Computed properties of Y2ScInN4 (Pmm2)

The starting structure is that of ScN (Fm-3m), with 1/2 of the Sc replaced by Y and 1/4 of the Sc replaced by In in one ordered arrangement.

VASP relaxed the cell in r2SCAN, with PBE PAW potentials (N, Sc_sv, Y_sv, In_d), a 520 eV cutoff, Gaussian smearing of 0.02 eV. That geometry also served for the hybrid HSE06 (VASP).

Computing times, on virtual CPUs of a shared Intel Xeon server
Method | k-points | One run
r2SCAN (VASP) | 7×5×4 | 4 min on 1 CPU
revTPSS (VASP) | 7×5×4 | 3.7 min on 1 CPU
HSE06 (VASP) | 4×3×2 | 7 min on 4 CPUs
PBE0-1/3 (VASP) | 4×3×2 | 6.6 min on 4 CPUs
One run is the wall time to compute the 8-atom cell from scratch, at fixed geometry with those k-points, plus any analysis of its bands, orbitals and charges, which differs between methods.

A mobility here is the drift mobility that phonons alone allow, with no impurities, defects or alloy disorder; a Hall mobility can be 0.6 to 2 times that. It is from the Boltzmann equation at the r2SCAN geometry, with bands fitted to a separate HSE06 run and spin–orbit coupling added. The phonons and couplings are PBEsol's, as the program for them takes no meta-GGA. The phonons are adjusted to match the speeds of sound and zone-centre vibrations of r2SCAN (VASP), and PBEsol's permittivity is lowered by a rule tuned to measured ones. In tests with r2SCAN the mobility was 0.7 to 1.2 times the highest measured one for the purest crystals (Si, Ge, GaAs and InP). Across 33 crystals this ratio was typically 1.3, as it was with PBEsol, and between 0.8 and 5 in four cases out of five. A change of under about 10% can be numerical. For electrons, two kinds of valley lie so close in energy that HSE06's usual error could change the mobility greatly.

Band gap (eV): r2SCAN gives 1.22, HSE06 gives 1.87
Formation energy (eV/atom): r2SCAN gives −1.516
Volume per atom (Å³): r2SCAN gives 13.39
Electron mobility at 300 K (mean over directions), in cm²/(V s): r2SCAN gives 233

In r2SCAN the gap is direct; the valence edge is mainly N p; the conduction edge is mainly Y d and Sc d. PBE0-1/3 typically makes a semiconductor's gap 1.1 eV too wide. The hybrid PBE0-1/3 in the program VASP disagrees on the band gap, giving 3.23 eV. Local-orbital PBEsol in the program SIESTA disagrees on the band gap, giving 0.70 eV.

At 0 K, r2SCAN finds no imaginary vibration at the zone centre.

The crystal is orthorhombic (Pmm2). Its primitive cell in extended XYZ format, in Å:
8
Lattice="0 0 -3.3562 0 4.7963 0 6.6533 0 0" pbc="T T T"
N 3.231 2.398 0
N 0.079 2.398 0
N 1.697 0 -1.678
N 4.99 0 -1.678
Sc 1.674 2.398 -1.678
Y 0.052 0 0
Y 4.931 2.398 -1.678
In 3.305 0 0